Relaxed structures from a DFT study of interstitial Ar in InP (F-43m)

They can include metastable forms and reference structures, such as a clean host or a free molecule. Learned potentials proposed many of the starting structures, and made any amorphous part.

A periodic cell (ArIn27P27), relaxed in r2SCAN+rVV10:
55
Lattice="-8.8286 0 8.8286 0 8.8286 8.8286 -8.8286 8.8286 0" pbc="T T T"
In -0.013 0.011 0.013
In -2.957 2.952 0.026
In -5.904 5.9 0.035
In -2.948 0.031 2.952
In -5.9 2.957 2.962
In -0.023 2.952 2.956
In -8.826 5.9 2.955
In -2.955 5.903 2.956
In -5.904 8.83 2.962
P -4.431 4.431 4.433
P -7.371 7.364 4.432
P -10.315 10.315 4.43
In -5.901 0.029 5.906
In -8.834 2.952 5.904
In -2.96 2.959 5.9
In -5.908 5.904 5.909
In -0.03 5.901 5.904
In -8.843 8.846 5.869
In -2.962 8.832 5.903
In -11.679 6.014 6.007
In -6.008 11.693 6.008
P -7.368 4.415 7.374
P -10.245 7.428 7.443
P -4.427 7.362 7.373
P -7.427 10.25 7.433
P -13.255 10.312 7.372
P -10.316 13.249 7.37
In -5.9 2.951 8.835
In -8.842 5.853 8.847
In -2.951 5.901 8.827
In -11.82 8.844 8.848
In -5.865 8.845 8.845
In -8.844 11.813 8.845
P -13.252 13.253 10.248
P -10.318 4.417 10.321
P -13.26 7.365 10.321
P -7.437 7.429 10.251
P -10.255 10.249 10.261
P -16.199 10.305 10.317
P -4.426 10.313 10.321
P -7.368 13.248 10.321
P -10.311 16.192 10.316
In -5.999 6.013 11.681
In -11.684 11.686 11.684
In -8.845 8.843 11.825
P -10.319 7.364 13.264
P -13.26 10.25 13.26
P -7.368 10.311 13.263
P -16.265 13.255 13.259
Ar -13.255 13.269 13.26
P -10.245 13.253 13.259
P -13.251 16.272 13.258
P -10.315 10.305 16.202
P -16.197 16.192 16.201
P -13.257 13.255 16.271

A periodic cell (ArIn64P64), relaxed in r2SCAN+rVV10:
129
Lattice="-11.7714 0 11.7714 0 11.7714 11.7714 -11.7714 11.7714 0" pbc="T T T"
In -5.883 5.883 0.018
In -8.832 8.832 0.021
In -5.88 2.943 2.941
In -8.828 5.885 2.944
In -2.942 5.88 2.942
In -11.773 8.834 2.942
In -5.885 8.828 2.943
In -8.834 11.772 2.943
P -4.413 4.413 4.414
P -7.357 7.356 4.415
P -10.3 10.299 4.415
P -13.242 13.242 4.41
In -5.88 0.022 5.881
In -8.828 2.943 5.886
In -2.94 2.942 5.88
In -11.771 5.884 5.886
In -5.884 5.885 5.885
In -0.018 5.883 5.882
In -14.693 8.832 5.883
In -8.829 8.828 5.886
In -2.943 8.828 5.885
In -11.772 11.772 5.88
In -5.886 11.771 5.886
In -8.832 14.695 5.885
P -7.356 4.414 7.357
P -10.3 7.355 7.358
P -4.414 7.356 7.357
P -13.231 10.304 7.356
P -7.357 10.299 7.358
P -10.305 13.232 7.355
P -16.179 13.253 7.355
P -13.251 16.181 7.355
In -8.831 0.021 8.831
In -11.772 2.942 8.833
In -5.884 2.944 8.828
In -14.696 5.883 8.832
In -8.829 5.884 8.829
In -2.943 5.885 8.828
In -11.771 8.827 8.83
In -5.885 8.829 8.829
In -0.02 8.832 8.831
In -14.686 11.798 8.811
In -8.829 11.77 8.829
In -2.943 11.773 8.834
In -11.796 14.689 8.811
In -5.885 14.696 8.831
In -17.539 8.949 8.945
In -8.947 17.545 8.945
P -10.3 4.412 10.301
P -13.234 7.354 10.306
P -7.356 7.356 10.3
P -10.296 10.295 10.297
P -4.414 10.299 10.3
P -13.241 13.243 10.311
P -7.355 13.233 10.305
P -19.129 13.252 10.305
P -16.187 16.188 10.297
P -13.253 19.13 10.304
P -16.101 10.385 10.384
P -10.383 16.104 10.383
In -8.832 2.942 11.773
In -11.772 5.88 11.772
In -5.885 5.884 11.771
In -14.689 8.811 11.797
In -8.828 8.827 11.771
In -2.941 8.834 11.772
In -17.675 11.798 11.799
In -11.765 11.764 11.766
In -5.88 11.773 11.771
In -14.719 14.719 11.767
In -8.81 14.69 11.796
In -11.798 17.676 11.798
P -13.243 4.41 13.243
P -10.305 7.354 13.234
P -13.243 10.31 13.243
P -7.355 10.305 13.232
P -22.074 13.242 13.243
P -16.174 13.243 13.245
P -10.31 13.243 13.241
P -4.41 13.242 13.242
P -19.13 16.18 13.235
P -13.242 16.174 13.243
P -16.18 19.13 13.233
P -13.242 22.075 13.242
P -16.181 7.354 13.252
P -19.13 10.304 13.254
P -7.354 16.181 13.252
P -10.304 19.13 13.254
In -8.831 5.883 14.695
In -11.796 8.811 14.689
In -5.882 8.832 14.693
In -14.72 11.764 14.721
In -8.81 11.798 14.687
In -23.539 14.717 14.717
In -17.675 14.688 14.69
In -11.766 14.719 14.72
In -14.688 17.675 14.688
In -14.717 23.539 14.717
P -10.383 10.385 16.102
P -16.102 16.103 16.102
P -19.127 19.13 16.117
P -13.252 7.355 16.18
P -16.19 10.295 16.19
P -19.132 13.233 16.182
P -13.244 13.243 16.176
P -7.355 13.253 16.179
P -22.069 16.187 16.187
P -10.296 16.188 16.189
P -13.232 19.129 16.182
P -16.186 22.068 16.187
In -8.944 8.949 17.54
In -17.54 17.543 17.54
In -11.798 11.798 17.675
In -14.69 14.689 17.676
P -13.253 10.305 19.13
P -16.182 13.233 19.132
P -10.304 13.252 19.13
P -19.13 16.121 19.128
P -13.234 16.18 19.131
P -22.139 19.131 19.128
Ar -19.128 19.133 19.129
P -16.117 19.13 19.128
P -19.126 22.143 19.128
P -13.243 13.242 22.074
P -16.188 16.186 22.07
P -19.129 19.131 22.139
P -22.068 22.07 22.069
In -14.717 14.717 23.539
In -23.539 23.54 23.539

A periodic cell (ArIn27P27), relaxed in r2SCAN+rVV10:
55
Lattice="-8.8286 0 8.8286 0 8.8286 8.8286 -8.8286 8.8286 0" pbc="T T T"
In -8.817 5.848 2.968
In -2.934 5.843 3.025
In -5.932 8.84 3.019
In -8.77 11.672 3.008
P -7.346 7.306 4.438
P -10.296 10.252 4.43
P -4.416 4.354 4.45
In -5.928 11.675 5.849
In -5.875 5.846 5.905
In -8.764 8.844 5.85
In -2.937 8.782 5.903
In -11.757 11.725 5.902
In -8.819 14.659 5.902
P -10.191 7.418 7.274
P -7.329 4.355 7.365
P -4.399 7.305 7.378
P -13.248 10.267 7.362
P -7.342 10.254 7.381
P -10.289 13.189 7.377
Ar -11.764 5.853 8.845
In -8.754 5.851 8.84
In -5.872 8.784 8.839
In -11.764 8.858 8.848
In -8.814 11.727 8.843
In -2.933 11.67 8.843
In -11.758 14.666 8.848
In -5.944 14.676 8.848
In -14.706 11.727 8.853
In -8.822 17.612 8.854
P -7.327 7.321 10.328
P -4.415 10.236 10.328
P -16.177 10.251 10.314
P -10.275 10.268 10.333
P -13.229 13.191 10.319
P -7.363 13.185 10.334
P -10.289 16.132 10.322
P -10.187 4.272 10.416
P -13.334 7.415 10.421
In -8.813 8.784 11.79
In -11.763 11.728 11.794
In -5.877 11.724 11.79
In -14.706 14.66 11.786
In -11.758 17.614 11.786
P -13.248 16.151 13.24
P -10.276 7.319 13.277
P -13.226 10.253 13.264
P -7.347 10.252 13.261
P -16.177 13.194 13.257
P -10.276 13.184 13.25
In -8.816 11.725 14.733
In -11.764 14.677 14.665
In -14.711 17.613 14.728
P -13.334 13.101 16.101
P -10.278 10.233 16.193
P -16.197 16.149 16.192

A periodic cell (ArIn27P27), relaxed in HSE06:
55
Lattice="-8.8286 0 8.8286 0 8.8286 8.8286 -8.8286 8.8286 0" pbc="T T T"
In -0.013 0.013 0.015
In -2.96 2.957 0.019
In -5.9 5.898 0.025
In -2.953 0.023 2.957
In -5.901 2.957 2.959
In -0.017 2.957 2.962
In -8.834 5.897 2.96
In -2.957 5.901 2.958
In -5.898 8.838 2.963
P -4.429 4.425 4.432
P -7.367 7.362 4.425
P -10.319 10.317 4.424
In -5.9 0.022 5.904
In -8.84 2.956 5.9
In -2.957 2.959 5.902
In -5.903 5.901 5.905
In -0.022 5.898 5.901
In -8.844 8.844 5.862
In -2.962 8.838 5.899
In -11.677 6.017 6.01
In -6.012 11.685 6.012
P -7.365 4.411 7.369
P -10.24 7.436 7.449
P -4.421 7.362 7.371
P -7.437 10.24 7.442
P -13.263 10.316 7.368
P -10.316 13.258 7.37
In -5.897 2.955 8.841
In -8.843 5.849 8.846
In -2.955 5.897 8.836
In -11.827 8.843 8.846
In -5.859 8.844 8.847
In -8.844 11.82 8.846
P -7.444 7.436 10.245
P -10.32 4.412 10.324
P -13.265 7.362 10.323
P -10.246 10.238 10.252
P -16.198 10.309 10.319
P -4.419 10.316 10.324
P -13.254 13.253 10.264
P -7.366 13.259 10.321
P -10.312 16.192 10.317
In -6.004 6.017 11.679
In -11.678 11.681 11.677
In -8.842 8.842 11.832
P -10.319 7.362 13.268
P -13.258 10.264 13.26
P -7.364 10.315 13.269
P -16.25 13.255 13.26
Ar -13.256 13.266 13.259
P -10.263 13.253 13.259
P -13.254 16.256 13.26
P -10.316 10.309 16.201
P -16.198 16.192 16.202
P -13.257 13.255 16.255

A periodic cell (ArIn27P27), relaxed in DD-RSH-CAM:
55
Lattice="-8.8286 0 8.8286 0 8.8286 8.8286 -8.8286 8.8286 0" pbc="T T T"
In -0.013 0.013 0.015
In -2.96 2.957 0.018
In -5.9 5.897 0.025
In -2.953 0.022 2.957
In -5.901 2.957 2.96
In -0.016 2.957 2.962
In -8.835 5.896 2.96
In -2.957 5.901 2.958
In -5.898 8.838 2.964
P -4.43 4.426 4.432
P -7.367 7.362 4.424
P -10.319 10.318 4.423
In -5.899 0.021 5.904
In -8.841 2.956 5.9
In -2.958 2.959 5.901
In -5.903 5.901 5.905
In -0.021 5.897 5.901
In -8.845 8.844 5.861
In -2.962 8.839 5.899
In -11.678 6.017 6.01
In -6.011 11.686 6.012
P -7.364 4.41 7.369
P -4.42 7.362 7.37
P -7.438 10.239 7.443
P -13.263 10.316 7.368
P -10.317 13.259 7.369
P -10.239 7.437 7.45
In -5.897 2.955 8.842
In -8.843 5.847 8.846
In -2.956 5.897 8.837
In -11.829 8.842 8.846
In -5.857 8.844 8.847
In -8.844 11.821 8.846
P -7.445 7.437 10.244
P -10.321 4.412 10.325
P -13.265 7.362 10.324
P -10.245 10.237 10.251
P -16.198 10.309 10.319
P -4.418 10.317 10.324
P -13.254 13.253 10.267
P -7.366 13.259 10.322
P -10.312 16.192 10.317
In -6.003 6.016 11.679
In -11.678 11.681 11.678
In -8.842 8.842 11.834
P -10.32 7.362 13.269
P -13.258 10.268 13.26
P -7.363 10.316 13.27
P -16.247 13.256 13.26
Ar -13.256 13.267 13.259
P -10.266 13.254 13.26
P -13.253 16.253 13.26
P -10.316 10.309 16.201
P -16.198 16.191 16.202
P -13.257 13.256 16.252
